Relaxed structures: HfTaNb4N6

One point defect at a time was put into HfTaNb4N6: Nb vacancy (site 1 of 4); Nb vacancy (site 2 of 4). The perfect cell has 24 atoms. Its lattice was held, and the atoms relaxed.

HfTaNb4N6 (Amm2), relaxed in PBEsol:
{"group": "Amm2", "cell": {"a": 5.5, "b": 2.982, "c": 15.489}, "sites": [["Hf", "2a", 0, 0, 0.4451], ["N", "4c", 0.2503, 0, 0.6676], ["N", "4c", 0.2519, 0, 0.331], ["N", "4c", 0.2553, 0, 0.0013], ["Nb", "2a", 0, 0, 0.1132], ["Nb", "2b", 0.5, 0, 0.222], ["Nb", "2b", 0.5, 0, 0.5558], ["Nb", "2b", 0.5, 0, 0.8886], ["Ta", "2a", 0, 0, 0.7762]]}

A neutral Nb vacancy (site 1 of 4) in HfTaNb4N6 (Amm2), 24-atom cell, relaxed in PBEsol:
23
Lattice="-5.9646 0 0.0013 2.9823 -5.5002 -0.0007 1.4929 0 7.7441" pbc="T T T"
Nb 1.491 -2.75 0.788
Nb -2.982 0 1.733
Nb 0.001 0 1.733
N 1.492 -4.118 2.588
N -4.472 -1.382 2.589
N -1.491 -4.165 2.662
N -1.491 -1.336 2.662
Nb -2.946 -2.75 3.436
Nb -0.041 -2.75 3.428
Ta 1.492 -5.49 4.273
Ta -4.473 -0.01 4.274
N 0.001 -4.099 5.12
N 2.985 -4.118 5.125
N -2.979 -1.383 5.127
N 0.001 -1.402 5.12
Nb -1.502 -2.75 6.074
Nb 1.504 -2.75 6.058
Hf 0.003 -5.419 6.918
Hf 0.003 -0.081 6.918
N -1.561 -4.128 7.735
N 1.565 -4.127 7.733
N -1.561 -1.372 7.735
N 1.565 -1.373 7.733

A neutral Nb vacancy (site 2 of 4) in HfTaNb4N6 (Amm2), 24-atom cell, relaxed in PBEsol:
23
Lattice="-5.9646 0 0.0013 2.9823 -5.5002 -0.0007 1.4929 0 7.7441" pbc="T T T"
N 0 -4.119 0.042
N -2.983 -1.381 0.043
Nb 1.491 -2.751 0.869
Nb -1.491 -2.749 0.869
Nb -2.987 0 1.816
N -1.428 -4.096 2.61
N 1.43 -4.099 2.607
N -4.41 -1.405 2.61
N -1.552 -1.401 2.608
Nb -2.981 -2.807 3.431
Nb 0.001 -2.693 3.431
Ta -4.458 0 4.244
Ta -1.507 0 4.223
N 2.985 -4.151 5.138
N 0 -4.123 5.129
N -2.983 -1.377 5.13
N 0.003 -1.35 5.139
Nb 1.493 -2.772 6.013
Nb -1.489 -2.728 6.013
Hf -3.031 0 6.921
Hf 0.052 0 6.927
N -1.488 -4.041 7.687
N 1.494 -1.459 7.687
